Crystal record: Hf4NbC2N3 (I4mm)

The starting structure is that of HfN (Fm-3m), with 2/5 of the N replaced by C and 1/5 of the Hf replaced by Nb in one ordered arrangement.

Method
Our DFT code relaxed the cell in r2SCAN, with our DFT code's soft PAW datasets, plane waves to 500 eV, Gaussian smearing of 0.1 eV. A copy was also relaxed with PBEsol (our DFT code) and the machine-learned potential PET-OMAD-S.

Computing times, on virtual CPUs of a shared AMD EPYC server
Method | k-points | One run
r2SCAN (our DFT code) | 9×9×9 | 2.2 min on 1 CPU
r2SCAN (VASP) | 9×9×9 | not given
PBEsol (our DFT code) | 9×9×9 | 74 s on 1 CPU
r2SCAN+SOC (our DFT code) | 9×9×9 | 3.1 min on 2 CPUs
HSE06 (our DFT code) | 9×9×9 | 59 s on 16 CPUs
PET-OMAD-S | n/a | under 1 s on 1 CPU
One run is the wall time to compute the 10-atom cell from scratch, at fixed geometry with those k-points, plus any analysis of its bands, orbitals and charges, which differs between methods.

The formation energy's elemental references include diamond-cubic C. The density of states is a broadened average over interpolated bands, and can be 20% or more from the value at the Fermi level itself.

Structure
data_Hf4NbC2N3
_symmetry_space_group_name_H-M 'I4mm'
_symmetry_Int_Tables_number 107
_cell_length_a 3.208
_cell_length_b 3.208
_cell_length_c 22.788
_cell_angle_alpha 90
_cell_angle_beta 90
_cell_angle_gamma 90
loop_
_atom_site_label
_atom_site_fract_x
_atom_site_fract_y
_atom_site_fract_z
C1 0 0 0.0999
C2 0 0 0.4996
N1 0 0 0.7015
N2 0 0 0.2999
N3 0 0 0.8987
Nb1 0 0 0.0019
Hf1 0 0 0.598
Hf2 0 0 0.198
Hf3 0 0 0.8003
Hf4 0 0 0.4023

Stability
At 0 K, PBEsol finds no imaginary vibration at the zone centre.

Properties
Property | Method and value
Formation energy (eV/atom) | r2SCAN gives −1.516, PBEsol gives −1.466, PET-OMAD-S gives −1.522
Volume per atom (Å³) | r2SCAN gives 11.73, PBEsol gives 11.51, PET-OMAD-S gives 11.50
Bulk modulus (GPa) | PBEsol gives 279, PET-OMAD-S gives 255
Density of states at E_F (states/eV per atom) | r2SCAN gives 0.31, PBEsol gives 0.31

It has no band gap in r2SCAN, and the states at the Fermi level are mainly Hf d and Nb d. It has none in HSE06 either.